Tetragonal Ba2NiPd3P8 from first principles

This crystal was derived from BaPd2P4 (I4/mmm) by replacing 25% of the Pd by Ni in an ordered pattern.

How was it computed?
r2SCAN: meta-GGA DFT (our DFT code), gave the structure
HSE06: hybrid DFT (our DFT code), relaxed for itself
PBEsol: plane-wave DFT (our DFT code), relaxed for itself

Computing times, on virtual CPUs of a shared AMD EPYC server
Method | k-points | One run
r2SCAN (our DFT code) | 5×4×4 | 98 s on 1 CPU
r2SCAN (VASP) | 5×4×4 | not given
PBEsol (our DFT code) | 5×4×4 | 61 s on 1 CPU
OFR2 (VASP) | 5×4×4 | not given
r2SCAN (our DFT code, second run) | 5×4×4 | 63 s on 1 CPU
HSE06 (our DFT code) | 5×4×4 | 2.7 min on 4 CPUs
HISS+SOC (our DFT code) | 5×4×4 | 4.9 min on 16 CPUs
PBEsol+DMFT (w2dynamics) | 6×6×6 | not given
One run is the wall time to compute the 14-atom cell from scratch, at fixed geometry with those k-points, plus any analysis of its bands, orbitals and charges, which differs between methods. DMFT's k-points and times are for primitive cells, which can have fewer atoms, and one run covers its bands and all the iterations of its loop.

The properties listed below are for a state with no moment on Ni. The formation energy's elemental references include orthorhombic P. HSE06 tends to make a metal's bands too wide and its moments too large, so a GGA is often nearer to measurement. The density of states is a broadened average over interpolated bands, and can be 20% or more from the value at the Fermi level itself.

Where are the atoms?
Tetragonal, P-4m2 (No. 115), with a = 6.727 Å, c = 5.975 Å
P 4k (1/2, 0.238, 0.270), 4j (0.273, 0, 0.257)
Ni 1c (1/2, 1/2, 1/2)
Pd 1a (0, 0, 0), 1d (0, 0, 1/2), 1b (1/2, 1/2, 0)
Ba 2g (0, 1/2, 0.240)

What does the calculation predict?
Property | r2SCAN | HSE06 | PBEsol
Formation energy (eV/atom) | −0.754 | −0.769 | −0.737
Volume per atom (Å³) | 19.31 | 19.19 | 18.84
Bulk modulus (GPa) | n/a | n/a | 105
Density of states within 0.4 eV of E_F (states/eV per atom) | 0.30 | 0.23 | 0.32
Shear modulus (GPa) | n/a | n/a | 36
Debye temperature from elasticity (K) | n/a | n/a | 315

It has no band gap in r2SCAN, and the states at the Fermi level are mainly P p and Pd d. It has none in HSE06 or HISS+SOC either. Dynamical mean-field theory (PBEsol+DMFT in w2dynamics; U = 8.5 eV and J = 0.93 eV on Ni d; U = 5.1 eV and J = 0.7 eV on Pd d; a static U of 2 eV on P p) describes the paramagnet at 600 K. Such results depend on U and J, and some true Mott insulators stay metals. The paramagnet is a Fermi liquid. It has a mass enhancement of 1.1 and no large unscreened d moment.

What is known of its stability?
At 0 K, PBEsol finds no imaginary vibration at the zone centre. Its r2SCAN energy of mixing from BaPd2P4 and BaNi2P4 in the I4/mmm structure is +9 meV/atom.